Relaxed structures: Sn3Si5C6Ge2

In Sn3Si5C6Ge2, one Si atom in 10 (site 5 of 5) was replaced by Al, Sb or Pb. All runs used one cell of 32 atoms, in which the atoms and the lattice relaxed.

Sn3Si5C6Ge2 (P1), relaxed in r2SCAN:
32
Lattice="-0.0001 6.7585 0 1.5867 -3.3792 -5.8617 -10.3003 -1.6893 -5.7961" pbc="T T T"
Ge -8.619 -1.689 -11.39
Ge -8.619 1.69 -11.39
Ge -5.898 -3.379 -9.991
Ge -5.898 0 -9.991
Sn -7.545 0 -8.139
Sn -7.545 3.379 -8.139
C -4.108 0 -7.285
C -4.108 3.379 -7.285
C -6.82 -1.69 -6.971
C -6.82 1.69 -6.971
Sn -2.017 0 -6.692
Sn -2.017 3.379 -6.692
Si -4.911 -1.69 -6.531
Si -4.912 1.69 -6.531
Si -7.905 -1.69 -5.511
Si -7.905 1.689 -5.511
C -4.541 -1.689 -4.407
C -1.766 0 -4.396
C -4.541 1.69 -4.407
C -1.767 3.379 -4.396
Si 0.115 0 -3.895
Si 0.115 3.379 -3.895
Si -2.714 1.69 -3.818
Si -2.714 5.069 -3.818
Si -5.293 0 -3.528
Si -5.293 3.379 -3.528
C 0.59 -1.689 -3.055
C 0.59 1.69 -3.055
C -2.767 1.69 -1.915
C -2.767 5.069 -1.915
Sn -0.713 1.69 -1.363
Sn -0.713 5.069 -1.363

Sn3Si5C6Ge2 (started in P1), relaxed in HSE06:
{"group": "Cm", "cell": {"a": 23.555, "b": 3.374, "c": 6.048, "beta": 104.08}, "sites": [["C", "2a", 0.0099, 0.5, 0.4998], ["C", "2a", 0.1246, 0, 0.4964], ["C", "2a", 0.1385, 0.5, 0.9489], ["C", "2a", 0.2416, 0.5, 0.7255], ["C", "2a", 0.2558, 0, 0.2625], ["C", "2a", 0.3669, 0.5, 0.5337], ["Ge", "2a", 0.3623, 0, 0.0121], ["Ge", "2a", 0.4929, 0.5, 0.0318], ["Si", "2a", 0.0395, 0, 0.4146], ["Si", "2a", 0.1578, 0.5, 0.6613], ["Si", "2a", 0.2629, 0, 0.9191], ["Si", "2a", 0.2813, 0.5, 0.4416], ["Si", "2a", 0.3956, 0.5, 0.8409], ["Sn", "2a", 0.0457, 0.5, 0.8583], ["Sn", "2a", 0.1611, 0, 0.1779], ["Sn", "2a", 0.411, 0, 0.4237]]}

Al substituting for Si (site 5 of 5) in Sn3Si5C6Ge2 (P1), 1 in 10, relaxed in r2SCAN:
32
Lattice="0 6.7373 0.0004 1.6005 -3.369 -5.885 -10.3285 -1.6846 -5.8023" pbc="T T T"
Ge -8.627 -1.715 -11.416
Ge -8.636 1.713 -11.42
Ge -5.91 -3.37 -10.005
Ge -5.943 0 -9.991
Sn -7.568 0.001 -8.137
Sn -7.537 3.367 -8.131
C -4.112 3.367 -7.295
C -4.129 0 -7.25
C -6.836 -1.68 -6.963
C -6.834 1.679 -6.963
Sn -2.041 0.002 -6.713
Sn -2.029 3.367 -6.733
Si -4.893 -1.654 -6.511
Si -4.895 1.652 -6.512
Si -7.938 -1.692 -5.512
Si -7.933 1.691 -5.512
C -4.53 1.628 -4.458
C -4.524 -1.629 -4.448
C -1.73 -0.002 -4.411
C -1.763 3.371 -4.426
Si -2.724 -1.671 -3.857
Si 0.13 -0.002 -3.905
Si -2.733 1.672 -3.865
Si 0.116 3.371 -3.911
Si -5.283 -0.001 -3.606
Al -5.277 3.368 -3.501
C 0.594 1.687 -3.061
C 0.608 -1.687 -3.047
C -2.802 1.689 -1.949
C -2.772 5.049 -1.935
Sn -0.757 1.688 -1.407
Sn -0.723 5.049 -1.371

Al substituting for Si (site 5 of 5) in Sn3Si5C6Ge2 (P1), 1 in 10, relaxed in PBEsol:
32
Lattice="-0.0003 6.6937 0.0003 1.6173 -3.3472 -5.8637 -10.3207 -1.6732 -5.75" pbc="T T T"
Ge -8.591 -1.721 -11.303
Ge -8.601 1.721 -11.307
Ge -5.867 -3.348 -9.939
Ge -5.902 0 -9.911
Sn -7.575 0.001 -8.096
Sn -7.54 3.345 -8.1
C -4.097 3.345 -7.271
C -4.112 0 -7.221
C -6.81 -1.672 -6.934
C -6.808 1.671 -6.937
Sn -2.03 0.003 -6.668
Sn -2.018 3.345 -6.691
Si -4.873 -1.647 -6.481
Si -4.877 1.646 -6.485
Si -7.917 -1.685 -5.491
Si -7.911 1.684 -5.492
C -4.521 1.618 -4.455
C -4.514 -1.619 -4.441
C -1.727 -0.002 -4.378
C -1.76 3.35 -4.395
Si 0.121 -0.005 -3.867
Si 0.107 3.352 -3.875
Si -2.717 -1.661 -3.835
Si -2.728 1.662 -3.847
Si -5.249 0 -3.574
Al -5.236 3.345 -3.474
C 0.603 -1.676 -3.014
C 0.594 1.677 -3.043
C -2.819 1.68 -1.937
C -2.778 5.016 -1.916
Sn -0.774 1.678 -1.397
Sn -0.732 5.016 -1.336

Al substituting for Si (site 5 of 5) in Sn3Si5C6Ge2 (P1), 1 in 10, relaxed in HSE06:
32
Lattice="-0.0001 6.7157 0.0004 1.6031 -3.3582 -5.8682 -10.304 -1.6792 -5.7746" pbc="T T T"
Ge -8.593 -1.714 -11.364
Ge -8.603 1.712 -11.368
Ge -5.889 -3.359 -9.966
Ge -5.923 0 -9.949
Sn -7.556 0.001 -8.106
Sn -7.524 3.356 -8.102
C -4.091 3.356 -7.276
C -4.109 0 -7.221
C -6.817 -1.675 -6.948
C -6.814 1.674 -6.95
Sn -2.032 0.002 -6.686
Sn -2.02 3.356 -6.706
Si -4.876 -1.649 -6.489
Si -4.878 1.648 -6.491
Si -7.908 -1.687 -5.495
Si -7.902 1.686 -5.496
C -4.512 -1.622 -4.436
C -1.724 -0.002 -4.399
C -4.517 1.621 -4.447
C -1.757 3.36 -4.414
Si 0.13 -0.003 -3.887
Si -2.726 1.666 -3.851
Si 0.116 3.361 -3.893
Si -2.717 -1.666 -3.842
Si -5.266 -0.001 -3.581
Al -5.256 3.357 -3.483
C 0.608 -1.681 -3.028
C 0.595 1.682 -3.045
C -2.802 1.684 -1.935
C -2.769 5.033 -1.919
Sn -0.763 1.682 -1.407
Sn -0.727 5.033 -1.366

Sb substituting for Si (site 5 of 5) in Sn3Si5C6Ge2 (P1), 1 in 10, relaxed in r2SCAN (doubtful: the cells may differ in a second way, such as a distortion that only some of them made, so their differences needn't come from the stated change):
32
Lattice="-0.0006 6.7046 0.0022 1.7086 -3.3545 -6.3155 -10.087 -1.6772 -5.9678" pbc="T T T"
Ge -8.405 -1.728 -12.032
Ge -8.402 1.722 -11.923
Ge -5.839 -0.003 -10.54
Ge -5.533 -3.356 -10.365
Sn -7.26 -0.005 -8.402
Sn -7.2 3.353 -8.376
Sn -2.207 -3.359 -8.035
C -4.001 -0.001 -7.33
Sn -1.825 0.003 -7.205
C -4.149 3.349 -7.246
C -6.668 -1.654 -7.117
C -6.678 1.65 -7.119
Si -4.744 -1.683 -6.716
Si -4.752 1.678 -6.718
Si -7.786 -1.58 -5.649
Si -7.791 1.579 -5.647
C -4.271 -1.602 -4.85
C -4.278 1.597 -4.856
C -1.562 -0.002 -4.669
C -1.57 3.354 -4.483
Si -2.478 1.733 -4.152
Si -2.469 -1.731 -4.14
Si -4.915 -0.004 -4.089
Si 0.273 -0.008 -4.132
Si 0.194 3.357 -4.056
Sb -5.074 3.349 -3.695
C 0.744 -1.662 -3.19
C 0.72 1.658 -3.21
C -2.737 1.718 -2.197
C -2.695 4.996 -2.172
Sn -0.719 1.614 -1.549
Sn -0.667 5.088 -1.491

Sb substituting for Si (site 5 of 5) in Sn3Si5C6Ge2 (P1), 1 in 10, relaxed in PBEsol (doubtful: the cells may differ in a second way, such as a distortion that only some of them made, so their differences needn't come from the stated change):
32
Lattice="0 6.6615 0.0034 1.7272 -3.3339 -6.282 -10.0761 -1.6684 -5.9026" pbc="T T T"
Ge -8.369 -1.756 -11.901
Ge -8.355 1.748 -11.789
Ge -5.81 -0.004 -10.505
Ge -5.458 -3.336 -10.168
Sn -7.234 -0.007 -8.375
Sn -7.228 3.329 -8.271
Sn -2.168 -3.341 -7.945
C -3.976 -0.003 -7.312
C -4.15 3.325 -7.258
C -6.648 -1.628 -7.064
Sn -1.801 0.002 -7.123
C -6.663 1.619 -7.064
Si -4.729 -1.669 -6.69
Si -4.741 1.658 -6.693
Si -7.755 -1.494 -5.594
Si -7.766 1.492 -5.588
C -4.257 -1.608 -4.829
C -4.269 1.595 -4.839
C -1.562 -0.003 -4.637
C -1.562 3.331 -4.474
Si -2.465 -1.72 -4.107
Si -4.868 -0.007 -4.061
Si 0.267 -0.013 -4.091
Si -2.479 1.719 -4.13
Si 0.198 3.338 -4.017
Sb -5.06 3.323 -3.639
C 0.73 1.648 -3.198
C 0.732 -1.652 -3.147
C -2.751 1.719 -2.185
C -2.69 4.955 -2.143
Sn -0.728 1.605 -1.557
Sn -0.667 5.059 -1.442

Sb substituting for Si (site 5 of 5) in Sn3Si5C6Ge2 (P1), 1 in 10, relaxed in HSE06 (doubtful: the cells may differ in a second way, such as a distortion that only some of them made, so their differences needn't come from the stated change):
32
Lattice="-0.0006 6.6989 0.0034 1.7041 -3.3527 -6.2565 -10.0755 -1.6767 -5.9158" pbc="T T T"
Ge -8.381 -1.742 -11.913
Ge -8.379 1.733 -11.809
Ge -5.854 -0.005 -10.467
Ge -5.511 -3.356 -10.238
Sn -7.266 -0.007 -8.339
Sn -7.209 3.35 -8.293
Sn -2.198 -3.358 -7.941
C -3.966 -0.001 -7.318
C -4.155 3.345 -7.212
C -6.661 -1.647 -7.073
Sn -1.805 0.002 -7.096
C -6.672 1.64 -7.076
Si -4.74 -1.695 -6.678
Si -4.748 1.687 -6.681
Si -7.761 -1.557 -5.598
Si -7.764 1.553 -5.594
C -4.269 -1.605 -4.806
C -4.278 1.595 -4.815
C -1.569 -0.003 -4.643
C -1.573 3.351 -4.443
Si 0.265 -0.011 -4.092
Si -2.487 1.737 -4.102
Si -2.476 4.962 -4.083
Si -4.894 -0.006 -4.043
Si 0.19 3.357 -4.016
Sb -5.093 3.343 -3.658
C 0.711 1.656 -3.18
C 0.734 -1.66 -3.149
C -2.746 1.721 -2.153
C -2.696 4.988 -2.121
Sn -0.727 1.617 -1.541
Sn -0.668 5.081 -1.465

Pb substituting for Si (site 5 of 5) in Sn3Si5C6Ge2 (P1), 1 in 10, relaxed in r2SCAN (doubtful: the cells may differ in a second way, such as a distortion that only some of them made, so their differences needn't come from the stated change):
32
Lattice="-0.0015 6.7437 0.0048 1.6926 -3.3766 -6.2241 -10.1697 -1.6879 -5.9296" pbc="T T T"
Ge -8.482 -1.786 -11.915
Ge -8.481 1.774 -11.801
Ge -6.073 -0.01 -10.476
Ge -5.57 -3.38 -10.237
Sn -7.384 -0.008 -8.316
Sn -7.281 3.371 -8.294
Sn -2.206 -3.385 -7.86
C -3.991 -0.001 -7.36
C -4.186 3.367 -7.172
C -6.711 -1.659 -7.064
Sn -1.833 0.007 -7.052
C -6.723 1.65 -7.067
Si -4.773 -1.683 -6.656
Si -4.786 1.672 -6.662
Si -7.847 -1.562 -5.608
Si -7.852 1.554 -5.608
C -4.277 -1.589 -4.793
C -4.292 1.573 -4.809
C -1.574 -0.004 -4.621
C -1.596 3.375 -4.443
Si 0.264 -0.014 -4.079
Si -2.526 1.757 -4.108
Si -2.506 4.992 -4.081
Si -4.931 -0.008 -4.047
Si 0.176 3.378 -4.007
Pb -5.287 3.362 -3.61
C 0.685 1.665 -3.169
C 0.729 -1.673 -3.136
C -2.79 1.745 -2.166
C -2.704 5.021 -2.118
Sn -0.77 1.623 -1.546
Sn -0.668 5.118 -1.435

Pb substituting for Si (site 5 of 5) in Sn3Si5C6Ge2 (P1), 1 in 10, relaxed in PBEsol (doubtful: the cells may differ in a second way, such as a distortion that only some of them made, so their differences needn't come from the stated change):
32
Lattice="-0.0003 6.7365 0.0013 1.6755 -3.3695 -6.0636 -10.2084 -1.6848 -5.8149" pbc="T T T"
Ge -8.487 -1.816 -11.598
Ge -8.486 1.815 -11.564
Ge -6.128 -0.005 -10.327
Ge -5.623 -3.37 -9.991
Sn -7.429 -0.002 -8.203
Sn -7.38 3.367 -8.151
C -4.03 0.001 -7.211
C -4.124 3.365 -7.207
Sn -1.988 -3.376 -7.044
C -6.722 -1.657 -6.984
C -6.728 1.653 -6.989
Sn -1.882 0.005 -6.873
Si -4.79 -1.681 -6.562
Si -4.803 1.677 -6.574
Si -7.844 -1.525 -5.532
Si -7.847 1.52 -5.536
C -4.338 -1.567 -4.661
C -4.358 1.563 -4.689
C -1.628 -0.003 -4.501
C -1.665 3.372 -4.508
Si -2.581 -1.692 -3.955
Si 0.21 -0.015 -3.973
Si -2.609 1.695 -3.988
Si 0.169 3.381 -3.969
Si -5.005 0.001 -3.852
Pb -5.339 3.364 -3.536
C 0.678 -1.684 -3.072
C 0.663 1.684 -3.144
C -2.822 1.701 -2.064
C -2.718 5.041 -2.009
Sn -0.772 1.666 -1.536
Sn -0.665 5.071 -1.364

Pb substituting for Si (site 5 of 5) in Sn3Si5C6Ge2 (P1), 1 in 10, relaxed in HSE06 (doubtful: the cells may differ in a second way, such as a distortion that only some of them made, so their differences needn't come from the stated change):
32
Lattice="-0.0014 6.7273 0.0048 1.6907 -3.3684 -6.1891 -10.149 -1.6838 -5.8937" pbc="T T T"
Ge -8.455 -1.793 -11.838
Ge -8.454 1.783 -11.732
Ge -6.065 -0.01 -10.427
Ge -5.554 -3.373 -10.16
Sn -7.372 -0.009 -8.275
Sn -7.276 3.363 -8.24
Sn -2.185 -3.377 -7.795
C -3.97 -0.001 -7.341
C -4.168 3.359 -7.146
C -6.696 -1.652 -7.037
Sn -1.827 0.006 -7
C -6.708 1.643 -7.041
Si -4.761 -1.678 -6.628
Si -4.775 1.667 -6.634
Si -7.82 -1.547 -5.579
Si -7.824 1.538 -5.577
C -4.276 -1.598 -4.757
C -4.293 1.581 -4.774
C -1.578 -0.004 -4.602
C -1.592 3.367 -4.42
Si 0.258 -0.016 -4.053
Si -2.527 1.754 -4.078
Si -4.918 -0.008 -4.017
Si 0.178 3.372 -3.983
Si -2.505 4.979 -4.048
Pb -5.288 3.354 -3.595
C 0.686 1.662 -3.152
C 0.727 -1.669 -3.11
C -2.789 1.742 -2.138
C -2.699 5.008 -2.087
Sn -0.771 1.625 -1.55
Sn -0.666 5.102 -1.422
